Orthorhombic NbVMn from first principles

NbVMn was derived from ZrVMn (Imma; itself made from ZrMo2 by substitution) by replacing Zr by Nb.

Method
We optimised the atoms and lattice with plane-wave PBE in GPAW, keeping the symmetry. We then ran all-electron LDA (VWN) (FLEUR) on the result. For comparison we relaxed it with the machine-learned potential MACE-MPA-0.

Computing times, on virtual CPUs of a shared server
Method | k-points | One run
PBE (GPAW) | 11×11×11 | 6.5 min on 8 CPUs
LDA (VWN) (FLEUR) | 11×11×11 | not given
r2SCAN (VASP) | 11×11×11 | not given
MACE-MPA-0 | n/a | under 1 s on 1 CPU
One run is the wall time to compute the 6-atom cell from scratch, at fixed geometry with those k-points, plus any analysis of its bands, orbitals and charges, which differs between methods.

The density of states is a broadened average over interpolated bands, and can be 20% or more from the value at the Fermi level itself. The formation energy's elemental references include antiferromagnetic fcc Mn. Bulk NbVMn was computed with parallel spins. At its relaxed geometry under PBE, one antiparallel start ends within 15 meV per magnetic atom, so the true order is left open.

Structure
The crystal is orthorhombic (Imma). Its primitive cell in fractional coordinates:
a, b, c = 4.924, 4.924, 4.924 Å; α, β, γ = 118.82°, 119.23°, 91.7°
V 0.5 0 0.5
V 0 0 0
Mn 0.5 0 0
Mn 0.5 0.5 0.5
Nb 0.1285 0.3785 0.75
Nb 0.8715 0.6215 0.25

Stability
At 0 K, MACE-MPA-0 finds no imaginary vibration in a supercell of 48 atoms.

Properties
Property | PBE | MACE-MPA-0 | LDA (VWN)
Formation energy (eV/atom) | −0.180 | −0.235 | n/a
Spin moment per atom (μB) | 0.19 | n/a | 0.00
Volume per atom (Å³) | 14.27 | 14.41 | n/a
Bulk modulus (GPa) | n/a | 220 | n/a
Density of states at E_F (states/eV per atom) | 1.00 | n/a | 1.19

It has no band gap in PBE, and the states at the Fermi level are mainly Mn d, V d and Nb d.